Relaxed structures: Sr2Ta2O7

One point defect at a time was put into Sr2Ta2O7: O vacancy (next to 4 Sr); Sr vacancy. The perfect cell has 44 atoms. Its lattice was held, and the atoms relaxed.

A neutral O vacancy (next to 4 Sr) in Sr2Ta2O7 (Fd-3m), 44-atom cell, spin-polarized, relaxed in PBE (Quantum ESPRESSO):
{"group": "P-4m2", "cell": {"a": 7.583, "c": 10.724}, "sites": [["O", "1c", 0.5, 0.5, 0.5], ["O", "2e", 0, 0, 0.3062], ["O", "2f", 0.5, 0.5, 0.1854], ["O", "2g", 0, 0.5, 0.0591], ["O", "2g", 0, 0.5, 0.4363], ["O", "2g", 0, 0.5, 0.7539], ["O", "4h", 0.3082, 0.3082, 0], ["O", "4i", 0.187, 0.187, 0.5], ["O", "8l", 0.1884, 0.3112, 0.249], ["Sr", "4j", 0, 0.255, 0.8723], ["Sr", "4k", 0.2508, 0.5, 0.6241], ["Ta", "4j", 0, 0.2497, 0.375], ["Ta", "4k", 0.2498, 0.5, 0.125]]}

A neutral Sr vacancy in Sr2Ta2O7 (Fd-3m), 44-atom cell, spin-polarized, relaxed in PBE (Quantum ESPRESSO):
{"group": "P2/m", "cell": {"a": 7.583, "b": 7.583, "c": 10.724, "beta": 90.0}, "sites": [["O", "2m", 0.2462, 0, 0.8168], ["O", "2m", 0.2474, 0, 0.1296], ["O", "2m", 0.25, 0, 0.4364], ["O", "2n", 0.2366, 0.5, 0.378], ["O", "2n", 0.2394, 0.5, 0.695], ["O", "2n", 0.2515, 0.5, 0.0642], ["O", "4o", 0.0603, 0.1878, 0.6245], ["O", "4o", 0.0607, 0.3106, 0.8767], ["O", "4o", 0.4349, 0.1799, 0.6292], ["O", "4o", 0.4388, 0.3113, 0.8752], ["Sr", "1a", 0, 0, 0], ["Sr", "1d", 0.5, 0, 0], ["Sr", "1f", 0, 0.5, 0.5], ["Sr", "4o", 0.2641, 0.2498, 0.2564], ["Ta", "1b", 0, 0.5, 0], ["Ta", "1c", 0, 0, 0.5], ["Ta", "1e", 0.5, 0.5, 0], ["Ta", "1g", 0.5, 0, 0.5], ["Ta", "4o", 0.2491, 0.2507, 0.7486]]}
